Magnetic moments of Li2NiW2O8 (P-1)

The starting structure is Materials Project mp-558765.

VASP relaxed the atoms and the lattice in PBE+U, with PBE PAW potentials (Li_sv, O, Ni_pv, W_sv), a 520 eV cutoff, Gaussian smearing of 0.05 eV, U = 6.2 eV on Ni d, U = 6.2 eV on W d and 5×5×2 k-points along the computed cell's own vectors. r2SCAN was run once at that geometry, with no U, from the same starting spins. The spins are collinear and spin–orbit coupling is left out, so no moment has an orbital part. An atom's moment is the part within a sphere round it, so the atoms' moments needn't add up to the cell's. In a test, such moments on V to Ni lay typically 0.2 to 0.4 μB from measured ordered moments. In a test, a search of spin orders like the one below ended with antiparallel spins for three in four known antiferromagnets, and with parallel ones for seven in eight ferromagnets.

Computing times, on virtual CPUs of a shared server
Method | k-points | Work | Runs | Total CPU time
PBE+U (VASP) | 5×5×2 | 1 cell of 26 atoms, relaxed | 7 | 4.9 h
r2SCAN (VASP) | 5×5×2 | 1 cell of 26 atoms, fixed geometry | 1 | 1.9 h
A total includes any relaxation, mostly from another method's geometry, and further runs for band edges, spin states, other properties or references, whose cells and meshes can differ.

The PBE+U formation energy is against the pure elements, each relaxed by the same method but with no U on Ni or W. It includes the fitted corrections of Wang et al. (2021) that the Materials Project uses: −0.687 eV for each O, −2.541 eV for each Ni and −4.438 eV for each W. In a test on known compounds, such values lay typically 0.05 eV per atom from measured enthalpies, and over 0.18 in one case of ten. It doesn't show whether the crystal is stable against other compounds.

The crystal is triclinic (P-1). Its 26-atom cell in extended XYZ format, in Å:
26
Lattice="5.0305 0.0069 -0.0102 -2.5149 5.083 -0.0053 -2.2895 -0.9202 11.0123" pbc="T T T"
Li -1.146 4.559 4.118
Li -1.256 2.609 1.375
Li 1.482 1.561 9.622
Li 1.372 -0.389 6.878
O 1.943 1.932 1.687
O 3.2 0.16 3.802
O -0.412 2.528 3.158
O -1.99 4.64 2.336
O 2.294 2.856 4.558
O 0.334 4.319 0.925
O -0.372 1.21 0.232
O 0.485 0.875 5.267
O -2.974 4.01 7.195
O -1.717 2.238 9.31
O 2.216 -0.47 8.661
O 0.638 1.642 7.839
O -0.108 -0.149 10.072
O -2.068 1.314 6.439
O -0.259 3.295 5.73
O 0.598 2.96 10.765
Ni 1.314 3.587 2.741
Ni -1.088 0.582 8.255
W -1.135 1.634 4.603
W 1.248 0.451 0.895
W -1.022 3.719 10.102
W 1.361 2.536 6.394

Spin moments in μB, in the same order of atoms:
PBE+U: 0.00 0.00 0.00 0.00 0.02 0.02 0.02 0.02 0.02 0.02 0.00 0.00 −0.02 −0.02 −0.02 −0.02 −0.02 −0.02 0.00 0.00 1.80 −1.80 0.03 0.03 −0.03 −0.03
r2SCAN: 0.00 0.00 0.00 0.00 0.03 0.03 0.03 0.03 0.03 0.03 0.00 0.00 −0.03 −0.03 −0.03 −0.03 −0.03 −0.03 0.00 0.00 1.69 −1.69 0.03 0.03 −0.03 −0.03

Property | Method and value
Net spin moment of the 26-atom cell | PBE+U gives 0.00 μB, r2SCAN gives 0.00 μB
Formation energy | PBE+U gives −2.166 eV/atom
Volume | PBE+U gives 10.83 Å³ per atom

In PBE+U the state given has antiparallel spins that cancel, and a gap at the computed k-points. Its spins started with sizes of 3 μB on Ni. The cell was doubled to hold this order. The crystal was first relaxed from a start with parallel spins, and two other patterns of signs were then tried at that geometry. The lower lay 1 meV per atom of Ni below the first state, so it was relaxed in its turn and is the one given. The first had parallel spins, with a net moment of 4.00 μB for this cell. So small a difference leaves the true order open. The relaxation kept the symmetry of the atoms and their starting spins. Any distortions of under 0.02 Å were then averaged out.

The measured ordered moment of Ni is 1.8 μB at 2 K (Ranjith et al., 2016; it includes the orbital moment), while PBE+U gives 1.80 μB. The measured magnetic order is antiferromagnetic at 2 K (Ranjith et al., 2016).